Crystal record: Ti3WCo2 (P4/mmm)

The starting structure is a calculated one from the Alexandria database (agm003435874).

Structure relaxed by r2SCAN in our DFT code. Also run on that structure: the hybrid HSE06 (our DFT code). Relaxed separately: PBEsol (our DFT code) and the machine-learned potential SevenNet-0.

Computing times, on virtual CPUs of a shared Intel Xeon server
Method | k-points | One run
r2SCAN (our DFT code) | 12×12×4 | 84 s on 1 CPU
r2SCAN (VASP) | 12×12×4 | not given
PBEsol (our DFT code) | 12×12×4 | 61 s on 1 CPU
r2SCAN+rVV10 (our DFT code) | 12×12×4 | 61 s on 1 CPU
HSE06 (our DFT code) | 11×11×4 | 2.1 min on 6 CPUs
SevenNet-0 | n/a | under 1 s on 1 CPU
One run is the wall time to compute the 6-atom cell from scratch, at fixed geometry with those k-points, plus any analysis of its bands, orbitals and charges, which differs between methods.

The properties listed below are for a state with no moment on Co. HSE06 tends to make a metal's bands too wide and its moments too large, so a GGA is often nearer to measurement. The density of states is a broadened average over interpolated bands, and can be 20% or more from the value at the Fermi level itself.

data_Ti3WCo2
_symmetry_space_group_name_H-M 'P4/mmm'
_symmetry_Int_Tables_number 123
_cell_length_a 3.04
_cell_length_b 3.04
_cell_length_c 9.054
_cell_angle_alpha 90
_cell_angle_beta 90
_cell_angle_gamma 90
loop_
_atom_site_label
_atom_site_fract_x
_atom_site_fract_y
_atom_site_fract_z
Ti1 0 0 0
Ti2 0 0 0.3229
Co1 0.5 0.5 0.1534
W1 0.5 0.5 0.5

Property | r2SCAN | HSE06 | PBEsol | SevenNet-0
Formation energy (eV/atom) | −0.180 | n/a | −0.272 | −0.378
Volume per atom (Å³) | 13.94 | n/a | 13.66 | 14.16
Bulk modulus (GPa) | n/a | n/a | 195 | 176
Density of states at E_F (states/eV per atom) | 0.83 | 0.59 | 0.88 | n/a
Shear modulus (GPa) | n/a | n/a | 59 | 14
Debye temperature from elasticity (K) | n/a | n/a | 358 | 180
Highest phonon at Γ (cm⁻¹) | n/a | n/a | 329 | 232

It has no band gap in r2SCAN, and the states at the Fermi level are mainly Ti d and Co d. It has none in HSE06 either. The force field EAM disagrees on the volume per atom, giving 15.18 Å³.

At 0 K, PBEsol finds no imaginary vibration at the zone centre.